Relaxed structures: ScSbSeTe2

Biaxial strain was applied to a sheet of ScSbSeTe2 in its plane. Positive strain is tensile. Only the atoms relaxed in the strained cells.

A sheet of ScSbSeTe2, relaxed in r2SCAN (our DFT code):
5
Lattice="4.1482 0 0 -2.0741 3.5925 0 0 0 20.0976" pbc="T T F"
Te 2.074 1.197 6.56
Sc 0 2.395 8.074
Te 0 0 9.968
Sb 2.074 1.197 12.07
Se 0 2.395 13.511

A sheet of ScSbSeTe2, relaxed in LDA (Quantum ESPRESSO):
5
Lattice="4.0474 0 0 -2.0237 3.5052 0 0 0 20.0976" pbc="T T F"
Te 2.024 1.168 6.599
Sc 0 2.337 8.113
Te 0 0 9.953
Sb 2.024 1.168 12.03
Se 0 2.337 13.487

A sheet of ScSbSeTe2, +1% biaxial strain in its plane, relaxed in r2SCAN (our DFT code):
5
Lattice="4.1896 0 0 -2.0948 3.6283 0 0 0 20.0976" pbc="T T F"
Te 2.095 1.209 6.594
Sc 0 2.419 8.084
Te 0 0 9.968
Sb 2.095 1.209 12.058
Se 0 2.419 13.477

A sheet of ScSbSeTe2, +1% biaxial strain in its plane, relaxed in PBEsol (our DFT code):
5
Lattice="4.1259 0 0 -2.0629 3.5731 0 0 0 20.0976" pbc="T T F"
Te 2.063 1.191 6.608
Sc 0 2.382 8.11
Te 0 0 9.963
Sb 2.063 1.191 12.033
Se 0 2.382 13.468

A sheet of ScSbSeTe2, +1% biaxial strain in its plane, relaxed in LDA (CP2K):
5
Lattice="4.1005 0 0 -2.0503 3.5512 0 0 0 20.0976" pbc="T T F"
Te 2.05 1.184 6.627
Sc 0 2.367 8.115
Te 0 0 9.943
Sb 2.05 1.184 12.026
Se 0 2.367 13.47

A sheet of ScSbSeTe2, +2% biaxial strain in its plane, relaxed in r2SCAN (our DFT code):
5
Lattice="4.231 0 0 -2.1155 3.6642 0 0 0 20.0976" pbc="T T F"
Te 2.116 1.221 6.629
Sc 0 2.443 8.095
Te 0 0 9.967
Sb 2.116 1.221 12.047
Se 0 2.443 13.444

A sheet of ScSbSeTe2, +2% biaxial strain in its plane, relaxed in PBEsol (our DFT code):
5
Lattice="4.1667 0 0 -2.0834 3.6085 0 0 0 20.0976" pbc="T T F"
Te 2.083 1.203 6.645
Sc 0 2.406 8.122
Te 0 0 9.962
Sb 2.083 1.203 12.021
Se 0 2.406 13.432

A sheet of ScSbSeTe2, +2% biaxial strain in its plane, relaxed in LDA (CP2K):
5
Lattice="4.1411 0 0 -2.0706 3.5863 0 0 0 20.0976" pbc="T T F"
Te 2.071 1.195 6.663
Sc 0 2.391 8.126
Te 0 0 9.942
Sb 2.071 1.195 12.014
Se 0 2.391 13.437

A sheet of ScSbSeTe2, +4% biaxial strain in its plane, relaxed in r2SCAN (our DFT code):
5
Lattice="4.314 0 0 -2.157 3.736 0 0 0 20.0976" pbc="T T F"
Te 2.157 1.245 6.7
Sc 0 2.491 8.117
Te 0 0 9.965
Sb 2.157 1.245 12.024
Se 0 2.491 13.376

A sheet of ScSbSeTe2, +4% biaxial strain in its plane, relaxed in PBEsol (our DFT code):
5
Lattice="4.2484 0 0 -2.1242 3.6793 0 0 0 20.0976" pbc="T T F"
Te 2.124 1.226 6.72
Sc 0 2.453 8.146
Te 0 0 9.961
Sb 2.124 1.226 11.995
Se 0 2.453 13.36

A sheet of ScSbSeTe2, +4% biaxial strain in its plane, relaxed in LDA (Quantum ESPRESSO):
5
Lattice="4.2082 0 0 -2.1041 3.6444 0 0 0 20.0976" pbc="T T F"
Te 2.104 1.215 6.745
Sc 0 2.43 8.161
Te 0 0 9.951
Sb 2.104 1.215 11.98
Se 0 2.43 13.345
